Crystal record: LaLuF6 (P2/m)

The starting structure is that of LuF3 (P-3m1), with half of the Lu replaced by La in one ordered arrangement.

How was it computed?
PBE: plane-wave DFT (VASP), gave the structure
SevenNet-l3i5: machine-learned potential, relaxed for itself
SCAN: meta-GGA DFT (VASP), at the PBE geometry

Computing times, on virtual CPUs of a shared server
Method | k-points | One run
PBE (VASP) | 6×7×4 | not given
SCAN (VASP) | 6×7×4 | not given
HSE06@PBE (GPAW) | 3×4×2 | 2.9 min on 2 CPUs
SevenNet-l3i5 | n/a | under 1 s on 1 CPU
One run is the wall time to compute the 8-atom cell from scratch, at fixed geometry with those k-points, plus any analysis of its bands, orbitals and charges, which differs between methods.

PBE (VASP): With the Lu_3 pseudopotential, Lu's bonds to O and F come out up to about 1% shorter than in all-electron runs with the same functional, and volumes up to 4% smaller. A review of the runs doubts the band gap from HSE06@PBE (GPAW), as the result may have an error that comes from the set-up or the analysis.

Where are the atoms?
data_LaLuF6
_symmetry_space_group_name_H-M 'P2/m'
_symmetry_Int_Tables_number 10
_cell_length_a 4.485
_cell_length_b 4.05
_cell_length_c 7.009
_cell_angle_alpha 90
_cell_angle_beta 90.52
_cell_angle_gamma 90
loop_
_atom_site_label
_atom_site_fract_x
_atom_site_fract_y
_atom_site_fract_z
F1 0.3988 0.5 0.1848
F2 0.6131 0 0.3476
F3 0 0 0
F4 0 0.5 0.5
La1 0.5 0 0
Lu1 0.5 0.5 0.5

La has 8 F at 2.24 to 2.48 Å; Lu has 8 F at 2.24 to 2.35 Å.

What does the calculation predict?
Band gap (eV): PBE gives 6.46, SCAN gives 7.40
Formation energy (eV/atom): PBE gives −4.083, SevenNet-l3i5 gives −4.127
Volume per atom (Å³): PBE gives 15.91, SevenNet-l3i5 gives 15.89
Bulk modulus (GPa): SevenNet-l3i5 gives 81
Highest TO phonon at Γ (cm⁻¹): PBE gives 444, SevenNet-l3i5 gives 448

In PBE the gap is nearly direct; the conduction edge is mainly La f.

What is known of its stability?
At 0 K, PBE finds it unstable, with imaginary vibration at the zone centre (down to 54i cm⁻¹).